Hexagonal Ba3V3Tl2 from first principles

The starting structure is that of Ba3Ga2Al3 (P63/mmc), with Al replaced by V, and Ga replaced by Tl.

VASP relaxed the atoms and the lattice in PBE, with PBE PAW potentials (V_pv, Ba_sv_GW, Tl_d), a 520 eV cutoff, Gaussian smearing of 0.1 eV and 5×5×2 k-points along the computed cell's own vectors. The spins are collinear and spin–orbit coupling is left out, so no moment has an orbital part. An atom's moment is the part within a sphere round it, so the atoms' moments needn't add up to the cell's. In a test, a search of spin orders like the one below ended with antiparallel spins for three in four known antiferromagnets, and with parallel ones for seven in eight ferromagnets.

Computing times, on virtual CPUs of a shared Intel Xeon server
Method | k-points | Work | Runs | Total CPU time
PBE (VASP) | 5×5×2 | 1 cell of 16 atoms, relaxed | 5 | 5.7 h
A total includes any relaxation, mostly from another method's geometry, and further runs for band edges, spin states, other properties or references, whose cells and meshes can differ.

The PBE formation energy is against the pure elements, each relaxed by the same method, and has no fitted corrections. In a test on known compounds, such values lay typically 0.05 eV per atom from measured enthalpies, and over 0.18 in one case of ten.

The crystal is hexagonal, P63/mmc (No. 194), with a = 5.997 Å, c = 16.435 Å. These and the sites are of the conventional cell, and the computed one has 16 atoms.

Element | Site | Position | Spin moment in PBE (μB)
V | 6h | 0.2070, 0.4140, 1/4 | 0.00
Ba | 4f | 2/3, 1/3, 0.1254 | 0.00
Ba | 2a | 0, 0, 0 | 0.00
Tl | 4f | 1/3, 2/3, 0.0939 | 0.00

Property | Method and value
Net spin moment of the 16-atom cell | PBE gives 0.00 μB
Formation energy | PBE gives 0.361 eV/atom
Volume | PBE gives 32.00 Å³ per atom

In PBE the state given has no atom with a moment of 0.1 μB or more, and no gap or one of under 0.1 eV. Its spins started with sizes of 2.5 μB on V. The crystal was first relaxed from a start with parallel spins, and two other patterns of signs were then tried at that geometry. The first state is the one given. The nearest other had antiparallel spins that cancel, and lay within 1 meV per atom of V of it, above or below. So small a difference leaves the true order open. The relaxation kept the symmetry of the atoms and their starting spins. Any distortions of under 0.02 Å were then averaged out.

As the formation energy is positive, the crystal is unstable against its elements in this method.